Cd4Ga2O7 (P63/mmc)

Cd4Ga2O7 was modelled from Zn4Ga2O7 (P63/mmc; itself made from Zn4In2O7 by substitution) by replacing Zn by Cd.

We optimised the atoms and lattice with plane-wave PBEsol in Quantum ESPRESSO, keeping the symmetry. For comparison we relaxed it with the machine-learned potential SevenNet-l3i5.

Computing times, on virtual CPUs of a shared server
Method | k-points | One run
PBEsol (Quantum ESPRESSO) | 7×7×1 | 3.7 min on 8 CPUs
r2SCAN (VASP) | 7×7×1 | not given
SevenNet-l3i5 | n/a | 1.2 s on 1 CPU
One run is the wall time to compute the 26-atom cell from scratch, at fixed geometry with those k-points, plus any analysis of its bands, orbitals and charges, which differs between methods.

The crystal is hexagonal (P63/mmc). Its primitive cell in extended XYZ format, in Å:
26
Lattice="1.6798 0 2.9096 1.6798 0 -2.9096 0 36.1824 0" pbc="T T T"
O 0 32.164 0
O 0 4.019 0
O 0 14.073 0
O 0 22.11 0
O 1.68 35.289 0.97
O 1.68 0.893 -0.97
O 1.68 17.198 -0.97
O 1.68 18.985 0.97
O 1.68 29.088 0.97
O 1.68 7.094 -0.97
O 1.68 10.997 -0.97
O 1.68 25.185 0.97
O 0 27.137 0
O 0 9.046 0
Cd 1.68 33.102 0.97
Cd 1.68 3.08 -0.97
Cd 1.68 15.011 -0.97
Cd 1.68 21.171 0.97
Cd 0 29.994 0
Cd 0 6.189 0
Cd 0 11.903 0
Cd 0 24.28 0
Ga 0 0 0
Ga 0 18.091 0
Ga 1.68 27.137 0.97
Ga 1.68 9.046 -0.97

Cd has 4 O at 2.14 to 2.19 Å.

Method | Formation energy (eV/atom) | Volume per atom (Å³) | Bulk modulus (GPa)
PBEsol | −1.261 | 13.60 | n/a
SevenNet-l3i5 | −1.220 | 14.34 | 122

It has no band gap in PBEsol.

At 0 K, SevenNet-l3i5 finds no imaginary vibration at the zone centre.